Computed properties of Ru6Zn2Si3Ge (I4mm)

This crystal was built from Ru3ZnSi2 (P4/mmm) by replacing 25% of the Si by Ge in an ordered pattern.

How was it computed?
r2SCAN: meta-GGA DFT, gave the structure
PBEsol: plane-wave DFT, relaxed for itself
MACE-MPA-0: machine-learned potential, relaxed for itself

Computing times, on virtual CPUs of a shared AMD EPYC server
Method | k-points | One run
r2SCAN | 7×7×7 | 86 s on 1 CPU
PBEsol | 7×7×7 | 53 s on 1 CPU
MACE-MPA-0 | n/a | under 1 s on 1 CPU
One run is the wall time to compute the 12-atom cell from scratch, at fixed geometry with those k-points, plus any analysis of its bands, orbitals and charges, which differs between methods.

The density of states is a broadened average over interpolated bands, and can be 20% or more from the value at the Fermi level itself.

Where are the atoms?
The crystal is tetragonal (I4mm). Its primitive cell in fractional coordinates:
a, b, c = 4.154, 4.154, 9.444 Å; α, β, γ = 102.7°, 102.7°, 90°
Ge 0.0839 0.5839 0.1678
Si 0.5859 0.0859 0.1719
Si 0.4149 0.9149 0.8298
Si 0.9143 0.4143 0.8286
Zn 0.2508 0.7508 0.5016
Zn 0.7505 0.2505 0.5011
Ru 0.9985 0.9985 0.9971
Ru 0.4985 0.4985 0.9971
Ru 0.1593 0.1593 0.3186
Ru 0.6593 0.6593 0.3186
Ru 0.342 0.342 0.684
Ru 0.842 0.842 0.684

What is known of its stability?
At 0 K, PBEsol finds no imaginary vibration at the zone centre.

What does the calculation predict?
Property | r2SCAN | PBEsol | MACE-MPA-0
Formation energy (eV/atom) | −0.408 | −0.431 | −0.390
Volume per atom (Å³) | 12.91 | 12.81 | 13.20
Bulk modulus (GPa) | n/a | 237 | 216
Density of states within 0.4 eV of E_F (states/eV per atom) | 0.56 | 0.59 | n/a
Shear modulus (GPa) | n/a | 97 | 95
Debye temperature from elasticity (K) | n/a | 453 | 449

It has no band gap in r2SCAN, and the states at the Fermi level are mainly Ru d.